Relaxed structures: In6TiGa11Sb18

A second Ti atom was put on Ga sites at different distances from the first, in Ti-doped InGa2Sb3. All runs used one cell of 36 atoms, in which the atoms and the lattice relaxed.

In6TiGa11Sb18 (P1), spin-polarized, relaxed in HSE06:
36
Lattice="-1.267 -6.6639 -7.2466 -1.2663 6.6623 -7.2452 10.2962 -0.0002 -7.2971" pbc="T T T"
In 6.473 -1.14 -18.154
Sb 5.154 1.221 -17.349
In 9.017 -5.541 -14.512
Ga 5.222 -3.386 -14.546
Ti 1.285 -1.104 -14.525
In 5.176 1.12 -14.546
Ga 8.979 3.259 -14.51
Sb 3.883 -1.248 -13.737
Sb 7.679 5.435 -13.708
Sb 7.709 -3.227 -13.592
Sb 7.815 1.067 -13.578
Sb 3.833 3.419 -13.614
Sb 0.096 1.145 -13.489
Ga 3.903 -5.53 -10.944
Ga 7.738 -3.276 -10.908
In 3.858 -1.133 -10.911
Ga 7.742 1.092 -10.903
Ga 3.903 3.357 -10.945
Ga 0.001 -3.316 -10.839
Ga 0.005 1.138 -10.83
Sb 2.55 1.232 -10.074
Sb 2.532 -3.447 -9.956
Sb 6.524 -1.095 -9.962
Sb 6.408 3.215 -9.979
Sb 2.771 5.574 -10.012
Sb -1.163 -1.094 -9.91
Sb -1.322 3.244 -9.891
Ga 2.573 -3.358 -7.268
Ga 6.424 -1.109 -7.287
In 2.583 1.173 -7.263
Ga -1.258 -1.109 -7.238
Sb 1.273 -1.191 -6.43
Sb 5.258 1.115 -6.358
Sb 1.169 3.422 -6.261
In 1.327 -1.143 -3.614
Sb -0.034 1.188 -2.771

In6TiGa11Sb18 (P1), spin-polarized, relaxed in PBEsol:
36
Lattice="-1.2672 -6.648 -7.2108 -1.262 6.6437 -7.2077 10.2427 0.0023 -7.2538" pbc="T T T"
In 6.432 -1.136 -18.056
Sb 5.119 1.219 -17.259
Ga 5.187 -3.381 -14.468
Ti 1.248 -1.103 -14.463
In 5.127 1.105 -14.462
In 8.978 -5.529 -14.436
Ga 8.932 3.243 -14.434
Sb 3.793 -1.261 -13.673
Sb 7.64 5.416 -13.642
Sb 7.665 -3.216 -13.516
Sb 7.766 1.059 -13.499
Sb 3.81 3.416 -13.537
Sb 0.133 1.121 -13.434
Ga 3.874 -5.508 -10.878
Ga 3.884 3.351 -10.879
Ga 0 -3.3 -10.785
Ga 7.693 -3.264 -10.845
In 3.828 -1.125 -10.849
Ga -0.002 1.129 -10.775
Ga 7.698 1.09 -10.838
Sb 2.53 1.236 -10.027
Sb 2.513 -3.437 -9.903
Sb -1.159 -1.092 -9.858
Sb 6.489 -1.089 -9.911
Sb 6.375 3.208 -9.922
Sb 2.76 5.564 -9.925
Sb -1.325 3.227 -9.845
Ga 2.564 -3.339 -7.234
Ga -1.259 -1.108 -7.199
Ga 6.387 -1.104 -7.25
In 2.571 1.164 -7.228
Sb 1.26 -1.191 -6.389
Sb 5.232 1.109 -6.316
Sb 1.184 3.436 -6.246
In 1.319 -1.143 -3.577
Sb -0.033 1.194 -2.768

In6TiGa11Sb18 (P1), spin-polarized, relaxed in r2SCAN:
36
Lattice="-1.268 -6.6636 -7.2428 -1.2651 6.6605 -7.2405 10.2914 0.0009 -7.2921" pbc="T T T"
In 6.469 -1.14 -18.143
Sb 5.148 1.225 -17.342
In 9.015 -5.54 -14.501
Ga 5.22 -3.386 -14.537
Ti 1.28 -1.106 -14.516
In 5.171 1.115 -14.535
Ga 8.976 3.254 -14.498
Sb 3.867 -1.255 -13.732
Sb 7.675 5.427 -13.704
Sb 7.703 -3.222 -13.582
Sb 7.814 1.065 -13.566
Sb 3.83 3.422 -13.605
Sb 0.109 1.138 -13.485
Ga 3.898 -5.531 -10.938
Ga 7.733 -3.273 -10.9
In 3.854 -1.133 -10.903
Ga 7.738 1.092 -10.895
Ga 3.901 3.363 -10.938
Ga -0.001 -3.314 -10.836
Ga 0.004 1.139 -10.827
Sb 2.547 1.239 -10.073
Sb 2.526 -3.452 -9.95
Sb 6.525 -1.093 -9.955
Sb 6.403 3.211 -9.971
Sb 2.773 5.576 -9.993
Sb -1.158 -1.093 -9.903
Sb -1.326 3.237 -9.882
Ga 2.573 -3.357 -7.266
Ga 6.42 -1.109 -7.282
In 2.584 1.173 -7.26
Ga -1.257 -1.11 -7.233
Sb 1.271 -1.196 -6.428
Sb 5.261 1.115 -6.352
Sb 1.172 3.431 -6.263
In 1.325 -1.145 -3.608
Sb -0.036 1.194 -2.772

In3TiGa5Sb9 (P1), close pair, spin-polarized, relaxed in HSE06:
36
Lattice="-1.2738 -6.652 -7.2617 -1.2907 6.6868 -7.2902 10.3018 0.0025 -7.3062" pbc="T T T"
In 6.442 -1.099 -18.209
Sb 5.116 1.263 -17.405
In 9.019 -5.513 -14.556
Ga 5.224 -3.363 -14.572
Ti 1.277 -1.065 -14.58
Ga 9.009 -1.071 -14.553
In 5.171 1.161 -14.594
Ga 8.963 3.298 -14.569
Sb 3.884 -1.215 -13.791
Sb 7.674 5.477 -13.757
Sb 7.709 -3.207 -13.611
Sb 7.801 1.108 -13.612
Sb 3.861 3.454 -13.61
Sb 0.04 1.1 -13.463
Ga 3.898 -5.518 -11.002
In 3.847 -1.103 -10.966
Ga -0.037 -3.285 -10.919
Ga 7.737 -3.27 -10.927
Ga 7.735 1.103 -10.928
Ga 3.912 3.383 -10.943
Ga -0.029 1.134 -10.809
Sb 2.497 -3.425 -10.067
Sb 2.536 1.254 -10.094
Sb 2.742 5.613 -10.066
Sb 6.514 -1.09 -9.987
Sb 6.416 3.232 -9.989
Sb -1.207 -1.09 -9.92
Sb -1.353 3.274 -9.942
Ti 2.578 -3.411 -7.303
Ga 6.448 -1.102 -7.304
In 2.566 1.195 -7.277
Sb 1.243 -1.171 -6.478
Sb 5.257 1.117 -6.395
Sb 1.147 3.456 -6.318
In 1.327 -1.144 -3.647
Sb -0.034 1.194 -2.8

In3TiGa5Sb9 (P1), close pair, spin-polarized, relaxed in PBEsol:
36
Lattice="-1.2774 -6.5859 -7.2558 -1.2751 6.5797 -7.2506 10.2483 -0.0011 -7.2825" pbc="T T T"
In 6.411 -1.101 -18.152
Sb 5.061 1.209 -17.332
In 8.909 -5.451 -14.611
Ga 5.172 -3.336 -14.551
Ti 1.316 -0.819 -14.547
In 5.156 1.131 -14.528
Sb 3.815 -1.221 -13.703
Sb 7.65 5.387 -13.696
Sb 7.636 -3.182 -13.568
Sb 7.816 1.073 -13.575
Sb 3.817 3.416 -13.523
Sb -0.094 1.101 -13.315
Ga 3.852 -5.483 -11.005
Ga -0.032 -3.237 -10.979
Ga 7.685 -3.261 -10.896
In 3.814 -1.14 -10.875
Ga 7.685 1.077 -10.907
Ga 3.872 3.321 -10.853
Ga -0.064 1.1 -10.677
Sb 2.445 -3.456 -10.009
Sb 6.483 -1.096 -9.957
Sb 2.501 1.203 -10.041
Sb 6.375 3.184 -9.955
Sb 2.685 5.528 -9.975
Sb -1.208 -1.129 -9.866
Sb -1.364 3.236 -9.871
Ti 2.651 -3.633 -7.32
Ga 6.434 -1.102 -7.295
Ga -1.231 -1.118 -7.208
In 2.537 1.121 -7.234
Ga -1.256 3.266 -7.215
Sb 1.331 -1.368 -6.532
Sb 5.234 1.083 -6.387
Sb 1.269 3.533 -6.387
In 1.313 -1.152 -3.715
Sb -0.028 1.186 -2.875

In3TiGa5Sb9 (P1), close pair, spin-polarized, relaxed in r2SCAN:
36
Lattice="-1.2756 -6.6421 -7.263 -1.2917 6.674 -7.289 10.2988 0.0018 -7.3038" pbc="T T T"
In 6.437 -1.097 -18.204
Sb 5.105 1.263 -17.405
In 9 -5.503 -14.566
Ga 5.217 -3.359 -14.569
Ga 9.012 -1.075 -14.551
Ti 1.277 -1.011 -14.584
In 5.17 1.148 -14.589
Ga 8.976 3.292 -14.559
Sb 3.863 -1.225 -13.784
Sb 7.671 5.459 -13.754
Sb 7.698 -3.197 -13.607
Sb 7.809 1.104 -13.607
Sb 3.856 3.454 -13.602
Sb 0.017 1.116 -13.452
Ga 3.893 -5.519 -11.01
In 3.839 -1.109 -10.955
Ga -0.039 -3.278 -10.937
Ga 7.734 -3.266 -10.925
Ga 7.729 1.1 -10.926
Ga 3.907 3.377 -10.934
Ga -0.037 1.134 -10.8
Sb 2.486 -3.437 -10.057
Sb 2.527 1.253 -10.092
Sb 2.732 5.603 -10.056
Sb 6.514 -1.09 -9.984
Sb 6.41 3.222 -9.983
Sb -1.204 -1.093 -9.917
Sb -1.36 3.266 -9.931
Ti 2.605 -3.437 -7.312
Ga 6.453 -1.101 -7.305
In 2.557 1.183 -7.271
Sb 1.253 -1.214 -6.492
Sb 5.258 1.11 -6.397
Sb 1.172 3.48 -6.335
In 1.322 -1.146 -3.656
Sb -0.038 1.198 -2.814

In3TiGa5Sb9 (Cc), far pair, spin-polarized, relaxed in HSE06:
{"group": "Cc", "cell": {"a": 14.732, "b": 13.319, "c": 12.732, "beta": 115.74}, "sites": [["Ga", "4a", 0.0839, 0.1645, 0.1626], ["Ga", "4a", 0.0855, 0.4985, 0.1682], ["Ga", "4a", 0.248, 0.0036, 0.9984], ["Ga", "4a", 0.2485, 0.3353, 0.0034], ["Ga", "4a", 0.4163, 0.4967, 0.8328], ["In", "4a", 0.0849, 0.1651, 0.6704], ["In", "4a", 0.249, 0.3341, 0.4964], ["In", "4a", 0.4167, 0.1624, 0.3332], ["Sb", "4a", 0.0779, 0.3407, 0.5428], ["Sb", "4a", 0.0833, 0.0049, 0.036], ["Sb", "4a", 0.0891, 0.3338, 0.0505], ["Sb", "4a", 0.2421, 0.1569, 0.3703], ["Sb", "4a", 0.2502, 0.4916, 0.871], ["Sb", "4a", 0.2558, 0.1702, 0.8892], ["Sb", "4a", 0.4102, 0.3402, 0.2084], ["Sb", "4a", 0.4166, 0.0071, 0.6976], ["Sb", "4a", 0.4244, 0.3356, 0.71], ["Ti", "4a", 0.415, 0.1682, 0.8312]]}

In3TiGa5Sb9 (Cc), far pair, spin-polarized, relaxed in PBEsol:
{"group": "Cc", "cell": {"a": 14.674, "b": 13.274, "c": 12.608, "beta": 115.67}, "sites": [["Ga", "4a", 0.0845, 0.1649, 0.1637], ["Ga", "4a", 0.0859, 0.4985, 0.1682], ["Ga", "4a", 0.2478, 0.0048, 0.9984], ["Ga", "4a", 0.2481, 0.3362, 0.0026], ["Ga", "4a", 0.4163, 0.4972, 0.8328], ["In", "4a", 0.0844, 0.1661, 0.6685], ["In", "4a", 0.2506, 0.3334, 0.4994], ["In", "4a", 0.4165, 0.1628, 0.333], ["Sb", "4a", 0.0746, 0.3419, 0.5367], ["Sb", "4a", 0.0829, 0.0058, 0.036], ["Sb", "4a", 0.0893, 0.3335, 0.0507], ["Sb", "4a", 0.2424, 0.1564, 0.3716], ["Sb", "4a", 0.2506, 0.4923, 0.8713], ["Sb", "4a", 0.2569, 0.1714, 0.8877], ["Sb", "4a", 0.4098, 0.3404, 0.2075], ["Sb", "4a", 0.417, 0.0083, 0.699], ["Sb", "4a", 0.4268, 0.3332, 0.7159], ["Ti", "4a", 0.4129, 0.1668, 0.8292]]}

In3TiGa5Sb9 (Cc), far pair, spin-polarized, relaxed in r2SCAN:
{"group": "Cc", "cell": {"a": 14.724, "b": 13.317, "c": 12.725, "beta": 115.73}, "sites": [["Ga", "4a", 0.0836, 0.1644, 0.1627], ["Ga", "4a", 0.0854, 0.4987, 0.1682], ["Ga", "4a", 0.248, 0.0045, 0.9982], ["Ga", "4a", 0.2484, 0.3353, 0.0033], ["Ga", "4a", 0.4162, 0.4968, 0.8329], ["In", "4a", 0.0849, 0.1653, 0.6699], ["In", "4a", 0.2497, 0.3339, 0.4969], ["In", "4a", 0.4167, 0.1625, 0.3334], ["Sb", "4a", 0.0773, 0.3412, 0.5415], ["Sb", "4a", 0.0832, 0.0054, 0.0357], ["Sb", "4a", 0.0895, 0.3337, 0.0511], ["Sb", "4a", 0.2417, 0.1562, 0.3703], ["Sb", "4a", 0.2502, 0.4914, 0.8709], ["Sb", "4a", 0.2564, 0.1707, 0.8889], ["Sb", "4a", 0.4099, 0.3406, 0.2082], ["Sb", "4a", 0.4165, 0.0075, 0.6977], ["Sb", "4a", 0.4249, 0.3351, 0.7116], ["Ti", "4a", 0.4148, 0.1676, 0.8309]]}
